Crystal record: Zn3Pb5O8 (P4mm)

This crystal was modelled from Cd3Sn5O8 (P4mm; itself made from SnO by substitution) by replacing Cd by Zn, then replacing Sn by Pb.

Method
The geometry is from PBE+D3(BJ) (420 eV cutoff) under symmetry constraints. Single-point runs followed with the hybrid HSE06. Values from the machine-learned potential MACE-MPA-0+D3(BJ) follow a separate relaxation.

Computing times, on virtual CPUs of a shared Intel Xeon (Granite Rapids) server
Method | k-points | One run
PBE+D3(BJ) | 8×8×2 | 2.4 min on 2 CPUs
r2SCAN+rVV10 | 8×8×2 | 1.9 min on 2 CPUs
HSE06 | 5×5×1 | 4.5 min on 2 CPUs
MACE-MPA-0+D3(BJ) | n/a | under 1 s on 1 CPU
One run is the wall time to compute the 16-atom cell from scratch, at fixed geometry with those k-points, plus any analysis of its bands, orbitals and charges, which differs between methods.

The HSE06 k-mesh misses a band edge, which was reached by a step of 0.12 eV along the PBE+D3(BJ) bands. Spin-orbit coupling is left out of the properties listed below, though the crystal holds Pb.

Properties
Method | Band gap (eV) | Formation energy (eV/atom) | Volume per atom (Å³) | Harmonic-mean electron mass (m_e)
PBE+D3(BJ) | 0.46 | −1.076 | 18.25 | 0.389
HSE06 | 1.75 | n/a | n/a | n/a
MACE-MPA-0+D3(BJ) | n/a | −1.224 | 18.23 | n/a

In PBE+D3(BJ) the gap is indirect; the valence edge is mainly O p and Zn d.

Stability
At 0 K, MACE-MPA-0+D3(BJ) finds it unstable, with imaginary vibration at the zone centre (down to 135i cm⁻¹).

Structure
data_Zn3Pb5O8
_symmetry_space_group_name_H-M 'P4mm'
_symmetry_Int_Tables_number 99
_cell_length_a 4.009
_cell_length_b 4.009
_cell_length_c 18.171
_cell_angle_alpha 90
_cell_angle_beta 90
_cell_angle_gamma 90
loop_
_atom_site_label
_atom_site_fract_x
_atom_site_fract_y
_atom_site_fract_z
O1 0 0.5 0.009
O2 0 0.5 0.2531
O3 0 0.5 0.4867
O4 0 0.5 0.7643
Zn1 0 0 0.9925
Zn2 0 0 0.2747
Zn3 0.5 0.5 0.0215
Pb1 0.5 0.5 0.1867
Pb2 0.5 0.5 0.4197
Pb3 0 0 0.552
Pb4 0.5 0.5 0.6976
Pb5 0 0 0.8293